Relaxed structures: Hf2Au3Cu

The outermost plane of Au on both faces of a (110) film of Hf2Au3Cu was replaced by Pd, Ag or Hg. The film has 18 atoms in its cell. They relaxed, at the in-plane lattice that an earlier step gave it.

A (110) film of Hf2Au3Cu, about 7 Å thick, relaxed in PBEsol:
18
Lattice="8.5926 0 0 0 4.9021 0 0 0 17.9021" pbc="T T F"
Au 1.433 0 6.454
Hf 4.329 0 6.535
Hf 0.017 2.451 6.486
Au 2.986 2.451 6.452
Au 7.104 0 6.576
Cu 5.764 2.451 6.618
Hf 0.045 0 8.951
Au 2.987 0 8.951
Cu 5.751 0 8.951
Au 1.434 2.451 8.951
Hf 4.363 2.451 8.951
Au 7.141 2.451 8.951
Au 7.104 0 11.327
Cu 5.764 2.451 11.284
Au 1.433 0 11.448
Hf 4.329 0 11.367
Hf 0.017 2.451 11.416
Au 2.986 2.451 11.45

A (110) film of Hf2Au3Cu, about 7 Å thick, relaxed in r2SCAN:
18
Lattice="8.5926 0 0 0 4.9021 0 0 0 17.9021" pbc="T T F"
Au 1.431 0 6.411
Au 2.99 2.451 6.406
Hf 4.328 0 6.504
Au 7.1 0 6.547
Hf 0.016 2.451 6.455
Cu 5.765 2.451 6.606
Hf 0.051 0 8.951
Au 2.993 0 8.951
Cu 5.753 0 8.951
Au 1.431 2.451 8.951
Hf 4.358 2.451 8.951
Au 7.139 2.451 8.951
Cu 5.765 2.451 11.296
Hf 4.328 0 11.398
Au 7.1 0 11.356
Hf 0.016 2.451 11.447
Au 1.431 0 11.491
Au 2.99 2.451 11.496

A (110) film of Hf2Au3Cu, about 7 Å thick, with Pd for the outermost Au, relaxed in PBEsol:
18
Lattice="8.5926 0 0 0 4.9021 0 0 0 17.9984" pbc="T T F"
Hf 4.326 0 6.58
Hf 0.031 2.451 6.569
Pd 1.385 0 6.706
Pd 3.046 2.451 6.695
Cu 5.756 2.451 6.688
Pd 7.11 0 6.781
Hf 0.013 0 8.999
Au 3.008 0 8.999
Cu 5.719 0 8.999
Au 1.43 2.451 8.999
Hf 4.369 2.451 8.999
Au 7.142 2.451 8.999
Pd 7.11 0 11.217
Pd 1.385 0 11.292
Pd 3.046 2.451 11.303
Cu 5.756 2.451 11.31
Hf 4.326 0 11.418
Hf 0.031 2.451 11.429

A (110) film of Hf2Au3Cu, about 7 Å thick, with Pd for the outermost Au, relaxed in r2SCAN:
18
Lattice="8.5926 0 0 0 4.9021 0 0 0 17.9984" pbc="T T F"
Hf 0.02 2.451 6.543
Hf 4.332 0 6.556
Pd 1.38 0 6.681
Pd 3.052 2.451 6.67
Cu 5.758 2.451 6.666
Pd 7.107 0 6.758
Hf 0.016 0 8.999
Au 3.012 0 8.999
Cu 5.726 0 8.999
Au 1.427 2.451 8.999
Hf 4.367 2.451 8.999
Au 7.139 2.451 8.999
Pd 7.107 0 11.24
Pd 1.38 0 11.317
Pd 3.052 2.451 11.328
Cu 5.758 2.451 11.332
Hf 4.332 0 11.442
Hf 0.02 2.451 11.455

A (110) film of Hf2Au3Cu, about 7 Å thick, with Ag for the outermost Au, relaxed in PBEsol:
18
Lattice="8.5926 0 0 0 4.9021 0 0 0 17.9984" pbc="T T F"
Ag 1.456 0 6.448
Ag 2.917 2.451 6.433
Hf 4.365 0 6.634
Ag 7.127 0 6.565
Hf 8.554 2.451 6.599
Cu 5.73 2.451 6.667
Hf 0.084 0 8.999
Au 2.977 0 8.999
Cu 5.81 0 8.999
Au 1.479 2.451 8.999
Hf 4.382 2.451 8.999
Au 7.143 2.451 8.999
Cu 5.73 2.451 11.331
Hf 4.365 0 11.365
Ag 7.127 0 11.433
Hf 8.554 2.451 11.4
Ag 1.456 0 11.551
Ag 2.917 2.451 11.565

A (110) film of Hf2Au3Cu, about 7 Å thick, with Ag for the outermost Au, relaxed in r2SCAN:
18
Lattice="8.5926 0 0 0 4.9021 0 0 0 17.9984" pbc="T T F"
Ag 1.452 0 6.394
Ag 2.913 2.451 6.377
Ag 7.124 0 6.539
Hf 4.363 0 6.597
Hf 8.547 2.451 6.567
Cu 5.726 2.451 6.655
Hf 0.1 0 8.999
Au 2.992 0 8.999
Cu 5.814 0 8.999
Au 1.48 2.451 8.999
Hf 4.383 2.451 8.999
Au 7.151 2.451 8.999
Cu 5.726 2.451 11.343
Hf 4.363 0 11.401
Hf 8.547 2.451 11.432
Ag 7.124 0 11.46
Ag 1.452 0 11.604
Ag 2.913 2.451 11.622

A (110) film of Hf2Au3Cu, about 7 Å thick, with Hg for the outermost Au, spin-polarized, relaxed in PBEsol:
18
Lattice="8.5926 0 0 0 4.9021 0 0 0 17.9984" pbc="T T F"
Hg 1.481 0 6.074
Hg 7.089 0 6.063
Hg 2.969 2.451 6.127
Cu 5.765 2.451 6.595
Hf 4.392 0 6.707
Hf 8.558 2.451 6.668
Hf 0.035 0 8.999
Au 2.869 0 8.999
Cu 5.835 0 8.999
Au 1.516 2.451 8.999
Hf 4.35 2.451 8.999
Au 7.06 2.451 8.999
Hf 4.392 0 11.291
Hf 8.558 2.451 11.33
Cu 5.765 2.451 11.404
Hg 1.481 0 11.924
Hg 7.089 0 11.935
Hg 2.969 2.451 11.871

A (110) film of Hf2Au3Cu, about 7 Å thick, with Hg for the outermost Au, spin-polarized, relaxed in r2SCAN (doubtful):
18
Lattice="8.5926 0 0 0 4.9021 0 0 0 17.9984" pbc="T T F"
Hg 1.483 0 6.014
Hg 7.085 0 5.967
Hg 2.982 2.451 6.049
Cu 5.775 2.451 6.549
Hf 8.548 2.451 6.631
Hf 4.402 0 6.702
Hf 0.025 0 8.999
Au 2.854 0 8.999
Cu 5.84 0 8.999
Au 1.506 2.451 8.999
Hf 4.344 2.451 8.999
Au 7.054 2.451 8.999
Hf 4.402 0 11.297
Cu 5.775 2.451 11.45
Hf 8.548 2.451 11.367
Hg 2.982 2.451 11.949
Hg 1.483 0 11.984
Hg 7.085 0 12.031
